Relaxed structures: Mn3Ga

In Mn3Ga, every Mn atom was replaced by Fe, Cu or Re. Each began in the structure of Mn3Ga, and the atoms and the lattice relaxed within its symmetry.

Mn3Ga (Fm-3m), spin-polarized, relaxed in r2SCAN-L (VASP):
{"group": "Fm-3m", "cell": {"a": 5.82}, "sites": [["Ga", "4b", 0, 0, 0.5], ["Mn", "4a", 0, 0, 0], ["Mn", "8c", 0.25, 0.25, 0.25]]}

Mn3Ga (Fm-3m), spin-polarized, relaxed in HSE06 (our DFT code):
{"group": "Fm-3m", "cell": {"a": 6.35}, "sites": [["Ga", "4b", 0, 0, 0.5], ["Mn", "4a", 0, 0, 0], ["Mn", "8c", 0.25, 0.25, 0.25]]}

Mn3Ga (Fm-3m), spin-polarized, relaxed in HISS (our DFT code):
{"group": "Fm-3m", "cell": {"a": 6.417}, "sites": [["Ga", "4b", 0, 0, 0.5], ["Mn", "4a", 0, 0, 0], ["Mn", "8c", 0.25, 0.25, 0.25]]}

Cu3Ga (Fm-3m), unstable to distortion according to a learned potential, relaxed in PBEsol (VASP):
{"group": "Fm-3m", "cell": {"a": 5.78}, "sites": [["Cu", "4a", 0, 0, 0], ["Cu", "8c", 0.25, 0.25, 0.25], ["Ga", "4b", 0, 0, 0.5]]}

Cu3Ga (Fm-3m), unstable to distortion according to a learned potential, relaxed in LDA (our DFT code):
{"group": "Fm-3m", "cell": {"a": 5.704}, "sites": [["Cu", "4a", 0, 0, 0], ["Cu", "8c", 0.25, 0.25, 0.25], ["Ga", "4b", 0, 0, 0.5]]}

Cu3Ga (Fm-3m), unstable to distortion according to a learned potential, relaxed in r2SCAN-L (VASP):
{"group": "Fm-3m", "cell": {"a": 5.837}, "sites": [["Cu", "4a", 0, 0, 0], ["Cu", "8c", 0.25, 0.25, 0.25], ["Ga", "4b", 0, 0, 0.5]]}

Re3Ga (Fm-3m), unstable to distortion according to a learned potential, relaxed in PBEsol (VASP):
{"group": "Fm-3m", "cell": {"a": 6.132}, "sites": [["Ga", "4b", 0, 0, 0.5], ["Re", "4a", 0, 0, 0], ["Re", "8c", 0.25, 0.25, 0.25]]}

Re3Ga (Fm-3m), unstable to distortion according to a learned potential, relaxed in LDA (our DFT code):
{"group": "Fm-3m", "cell": {"a": 6.096}, "sites": [["Ga", "4b", 0, 0, 0.5], ["Re", "4a", 0, 0, 0], ["Re", "8c", 0.25, 0.25, 0.25]]}

Re3Ga (Fm-3m), unstable to distortion according to a learned potential, relaxed in r2SCAN-L (VASP):
{"group": "Fm-3m", "cell": {"a": 6.169}, "sites": [["Ga", "4b", 0, 0, 0.5], ["Re", "4a", 0, 0, 0], ["Re", "8c", 0.25, 0.25, 0.25]]}

Re3Ga (Fm-3m), unstable to distortion according to a learned potential, relaxed in HSE06 (our DFT code):
{"group": "Fm-3m", "cell": {"a": 6.131}, "sites": [["Ga", "4b", 0, 0, 0.5], ["Re", "4a", 0, 0, 0], ["Re", "8c", 0.25, 0.25, 0.25]]}

Re3Ga (Fm-3m), unstable to distortion according to a learned potential, relaxed in HISS (our DFT code):
{"group": "Fm-3m", "cell": {"a": 6.107}, "sites": [["Ga", "4b", 0, 0, 0.5], ["Re", "4a", 0, 0, 0], ["Re", "8c", 0.25, 0.25, 0.25]]}

Re3Ga (Fm-3m), held on the lattice of Mn3Ga, relaxed in r2SCAN (our DFT code):
{"group": "Fm-3m", "cell": {"a": 6.157}, "sites": [["Ga", "4b", 0, 0, 0.5], ["Re", "4a", 0, 0, 0], ["Re", "8c", 0.25, 0.25, 0.25]]}

Re3Ga (Fm-3m), held on the lattice of Mn3Ga, relaxed in PBEsol (VASP):
{"group": "Fm-3m", "cell": {"a": 5.707}, "sites": [["Ga", "4b", 0, 0, 0.5], ["Re", "4a", 0, 0, 0], ["Re", "8c", 0.25, 0.25, 0.25]]}

Re3Ga (Fm-3m), held on the lattice of Mn3Ga, relaxed in LDA (our DFT code):
{"group": "Fm-3m", "cell": {"a": 5.611}, "sites": [["Ga", "4b", 0, 0, 0.5], ["Re", "4a", 0, 0, 0], ["Re", "8c", 0.25, 0.25, 0.25]]}

Re3Ga (Fm-3m), held on the lattice of Mn3Ga, relaxed in r2SCAN-L (VASP):
{"group": "Fm-3m", "cell": {"a": 5.82}, "sites": [["Ga", "4b", 0, 0, 0.5], ["Re", "4a", 0, 0, 0], ["Re", "8c", 0.25, 0.25, 0.25]]}

Re3Ga (Fm-3m), held on the lattice of Mn3Ga, relaxed in HSE06 (our DFT code):
{"group": "Fm-3m", "cell": {"a": 6.349}, "sites": [["Ga", "4b", 0, 0, 0.5], ["Re", "4a", 0, 0, 0], ["Re", "8c", 0.25, 0.25, 0.25]]}

Re3Ga (Fm-3m), held on the lattice of Mn3Ga, relaxed in HISS (our DFT code):
{"group": "Fm-3m", "cell": {"a": 6.417}, "sites": [["Ga", "4b", 0, 0, 0.5], ["Re", "4a", 0, 0, 0], ["Re", "8c", 0.25, 0.25, 0.25]]}
